Trigonal TlNaCu2Se2 from first principles

This crystal was built from KNaCu2Se2 (P-3m1) by replacing K by Tl.

Method
r2SCAN: meta-GGA DFT (VASP), gave the structure
HSE06: hybrid DFT (VASP), at the r2SCAN geometry
PBEsol: plane-wave DFT (VASP), relaxed for itself
PET-OMat-S: machine-learned potential, relaxed for itself

Computing times, on virtual CPUs of a shared Intel Xeon server
Method | k-points | One run
r2SCAN (VASP) | 10×10×4 | not given
r2SCAN (GPAW) | 10×10×4 | 3.2 min on 4 CPUs
PBEsol (VASP) | 10×10×4 | not given
TASK (GPAW) | 10×10×4 | 1.7 min on 2 CPUs
LAK (VASP) | 10×10×4 | not given
B3PW91 (VASP) | 6×6×2 | not given
HSE06 (VASP) | 10×10×4 | not given
PET-OMat-S | n/a | under 1 s on 1 CPU
One run is the wall time to compute the 6-atom cell from scratch, at fixed geometry with those k-points, plus any analysis of its bands, orbitals and charges, which differs between methods. HSE06 (VASP) takes its exact exchange from every second k-point along each axis.

Spin-orbit coupling is left out of the properties listed below, though the crystal holds Tl.

Structure
The crystal is trigonal (P-3m1). Its primitive cell in extended XYZ format, in Å:
6
Lattice="4.1031 0 0 -2.0516 3.5534 0 0 0 8.9798" pbc="T T T"
Na 0 0 4.49
Tl 0 0 0
Cu 0 2.369 2.336
Cu 2.052 1.184 6.644
Se 0 2.369 6.485
Se 2.052 1.184 2.495

Stability
At 0 K, PBEsol finds no imaginary vibration at the zone centre.

Properties
Property | Method and value
Band gap (eV) | r2SCAN gives 0.33, HSE06 gives 0.88, PBEsol gives 0.08
Formation energy (eV/atom) | r2SCAN gives −0.536, PBEsol gives −0.409, PET-OMat-S gives −0.440
Volume per atom (Å³) | r2SCAN gives 21.82, PBEsol gives 21.26, PET-OMat-S gives 22.37
Bulk modulus (GPa) | PBEsol gives 46, PET-OMat-S gives 41
Harmonic-mean electron mass (m_e) | r2SCAN gives 0.458
Harmonic-mean hole mass (m_e) | r2SCAN gives 0.47
Shear modulus (GPa) | PBEsol gives 21, PET-OMat-S gives 18
Debye temperature from elasticity (K) | PBEsol gives 211, PET-OMat-S gives 199

In r2SCAN the gap is indirect; the valence edge is mainly Cu d and Se p; the conduction edge is mainly Se p, Tl p and Cu d. The hybrid B3PW91 in the program VASP disagrees on the band gap, giving 1.26 eV.